Relaxed structures: KY2F7

In KY2F7, a fraction x of the Y atoms was replaced by Lu. Every composition used one cell of 10 atoms with 2 of these sites, and the atoms and the lattice relaxed.

KY2F7 (Cmmm), relaxed in MS-PBEl (VASP):
{"group": "Cmmm", "cell": {"a": 7.075, "b": 11.405, "c": 4.377}, "sites": [["F", "2c", 0, 0.5, 0.5], ["F", "4i", 0, 0.2943, 0], ["F", "8q", 0.1889, 0.1452, 0.5], ["K", "2a", 0, 0, 0], ["Y", "4j", 0, 0.3069, 0.5]]}

KY2F7 (Cmmm), relaxed in r2SCAN+D3(BJ) (our DFT code):
{"group": "Cmmm", "cell": {"a": 6.986, "b": 11.125, "c": 4.316}, "sites": [["F", "2c", 0, 0.5, 0.5], ["F", "4i", 0, 0.2841, 0], ["F", "8q", 0.1898, 0.1418, 0.5], ["K", "2a", 0, 0, 0], ["Y", "4j", 0, 0.3048, 0.5]]}

KYLuF7 (Amm2), relaxed in MS-PBEl (VASP):
{"group": "Amm2", "cell": {"a": 4.335, "b": 7.011, "c": 11.315}, "sites": [["F", "2a", 0, 0, 0.2934], ["F", "2a", 0, 0, 0.705], ["F", "2b", 0.5, 0, 0.5018], ["F", "4e", 0.5, 0.1863, 0.8546], ["F", "4e", 0.5, 0.1919, 0.1449], ["K", "2a", 0, 0, 0.9998], ["Lu", "2b", 0.5, 0, 0.6935], ["Y", "2b", 0.5, 0, 0.3075]]}

KYLuF7 (Amm2), relaxed in r2SCAN+D3(BJ) (our DFT code):
{"group": "Amm2", "cell": {"a": 4.275, "b": 6.92, "c": 11.042}, "sites": [["F", "2a", 0, 0, 0.2815], ["F", "2a", 0, 0, 0.7113], ["F", "2b", 0.5, 0, 0.5025], ["F", "4e", 0.5, 0.1868, 0.8581], ["F", "4e", 0.5, 0.1929, 0.1422], ["K", "2a", 0, 0, 0.002], ["Lu", "2b", 0.5, 0, 0.6959], ["Y", "2b", 0.5, 0, 0.3061]]}

KLu2F7 (Cmmm), relaxed in PBEsol (our DFT code) (doubtful: two programs disagree under PBEsol):
{"group": "Cmmm", "cell": {"a": 6.853, "b": 11.016, "c": 4.246}, "sites": [["F", "2c", 0, 0.5, 0.5], ["F", "4i", 0, 0.2905, 0], ["F", "8q", 0.1891, 0.1434, 0.5], ["K", "2a", 0, 0, 0], ["Lu", "4j", 0, 0.3058, 0.5]]}

KLu2F7 (Cmmm), relaxed in MS-PBEl (VASP):
{"group": "Cmmm", "cell": {"a": 6.947, "b": 11.239, "c": 4.298}, "sites": [["F", "2c", 0, 0.5, 0.5], ["F", "4i", 0, 0.2947, 0], ["F", "8q", 0.189, 0.1452, 0.5], ["K", "2a", 0, 0, 0], ["Lu", "4j", 0, 0.3065, 0.5]]}
